Relaxed structures: La2Ru2Ga2C

Films of La2Ru2Ga2C were cut with (010) or (100) faces. Each has the bulk's composition, and bare surfaces. Indices refer to the conventional cell of the ordered crystal (C2/m). The in-plane lattice was held at the bulk's, and all atoms relaxed.

La2Ru2Ga2C (C2/m), relaxed in PBEsol:
{"group": "C2/m", "cell": {"a": 11.248, "b": 4.252, "c": 7.354, "beta": 130.39}, "sites": [["C", "2a", 0, 0, 0], ["Ga", "4i", 0.1591, 0, 0.6054], ["La", "4i", 0.0602, 0.5, 0.8295], ["Ru", "4i", 0.1965, 0, 0.3039]]}

The (010) surface of La2Ru2Ga2C (C2/m), 10.6 Å film, relaxed in r2SCAN:
35
Lattice="8.8053 0.0493 0 -0.0146 7.4364 0 0 0 21.5048" pbc="T T F"
Ga 5.713 0.505 6.479
C 4.395 3.743 6.539
Ga 3.078 6.98 6.479
La 0.662 1.807 6.64
La 8.129 5.679 6.64
Ru 6.026 2.943 6.683
Ru 2.765 4.543 6.683
C 0 0 8.51
Ru 7.125 0.855 8.516
Ru 1.665 6.631 8.516
La 3.88 2.016 8.676
Ga 7.418 3.383 8.673
Ga 1.373 4.102 8.673
La 4.91 5.47 8.676
Ga 5.963 0.484 10.752
La 0.47 1.712 10.752
Ru 6.121 2.991 10.752
C 4.395 3.743 10.752
Ru 2.67 4.494 10.752
La 8.321 5.774 10.752
Ga 2.828 7.002 10.752
La 3.88 2.016 12.829
Ga 7.418 3.383 12.832
Ga 1.373 4.102 12.832
La 4.91 5.47 12.829
C 0 0 12.994
Ru 7.125 0.855 12.989
Ru 1.665 6.631 12.989
Ru 6.026 2.943 14.822
Ru 2.765 4.543 14.822
La 0.662 1.807 14.865
La 8.129 5.679 14.865
Ga 5.713 0.505 15.026
C 4.395 3.743 14.965
Ga 3.078 6.98 15.026

The (010) surface of La2Ru2Ga2C (C2/m), 10.6 Å film, relaxed in PBEsol:
35
Lattice="8.5668 -0.0004 0 -0.0556 7.3535 0 0 0 21.5048" pbc="T T F"
Ga 5.561 0.459 6.476
C 4.256 3.677 6.522
Ga 2.95 6.894 6.476
La 0.614 1.787 6.636
La 7.897 5.566 6.636
Ru 5.896 2.895 6.709
Ru 2.615 4.458 6.709
C 0 0 8.51
Ru 6.893 0.824 8.557
Ru 1.618 6.529 8.557
La 3.74 1.984 8.656
Ga 7.25 3.328 8.716
Ga 1.261 4.025 8.716
La 4.772 5.369 8.656
Ga 5.682 0.394 10.752
La 0.477 1.647 10.752
Ru 5.947 2.877 10.752
C 4.256 3.677 10.752
Ru 2.564 4.476 10.752
La 8.034 5.706 10.752
Ga 2.829 6.959 10.752
La 3.74 1.984 12.849
Ga 7.25 3.328 12.789
Ga 1.261 4.025 12.789
La 4.772 5.369 12.849
Ru 6.893 0.824 12.948
Ru 1.618 6.529 12.948
C 0 0 12.995
Ru 5.896 2.895 14.796
Ru 2.615 4.458 14.796
La 0.614 1.787 14.869
La 7.897 5.566 14.869
Ga 5.561 0.459 15.029
C 4.256 3.677 14.983
Ga 2.95 6.894 15.029

The (100) surface of La2Ru2Ga2C (C2/m), 12.9 Å film, relaxed in r2SCAN:
21
Lattice="4.274 0 0 0 7.4363 0 0 0 24.9333" pbc="T T F"
Ru 2.137 2.864 6.641
Ga 2.137 0.401 6.793
La 0 5.366 7.561
C 2.137 3.72 8.241
La 0 2.009 8.58
Ga 2.137 7.041 9.506
Ru 2.137 4.576 9.867
Ru 0 6.713 10.768
Ga 0 4.202 11.066
La 2.137 1.793 11.948
C 0 0.065 12.467
La 2.137 5.773 12.985
Ga 0 3.365 13.867
Ru 0 0.853 14.165
Ru 2.137 2.99 15.066
Ga 2.137 0.525 15.427
La 0 5.558 16.354
C 2.137 3.846 16.692
La 0 2.201 17.372
Ga 2.137 7.165 18.141
Ru 2.137 4.703 18.292

The (100) surface of La2Ru2Ga2C (C2/m), 12.9 Å film, relaxed in PBEsol:
21
Lattice="4.2524 0 0 0 7.3537 0 0 0 24.9333" pbc="T T F"
Ru 2.126 2.848 6.721
Ga 2.126 0.395 6.872
La 0 5.283 7.648
C 2.126 3.685 8.325
La 0 1.994 8.652
Ga 2.126 6.989 9.516
Ru 2.126 4.546 9.945
Ru 0 6.614 10.779
Ga 0 4.123 11.144
La 2.126 1.754 11.933
C 0 0.064 12.467
La 2.126 5.729 13
Ga 0 3.359 13.789
Ru 0 0.869 14.154
Ru 2.126 2.937 14.988
Ga 2.126 0.493 15.417
La 0 5.488 16.281
C 2.126 3.797 16.609
La 0 2.2 17.286
Ga 2.126 7.087 18.061
Ru 2.126 4.635 18.213
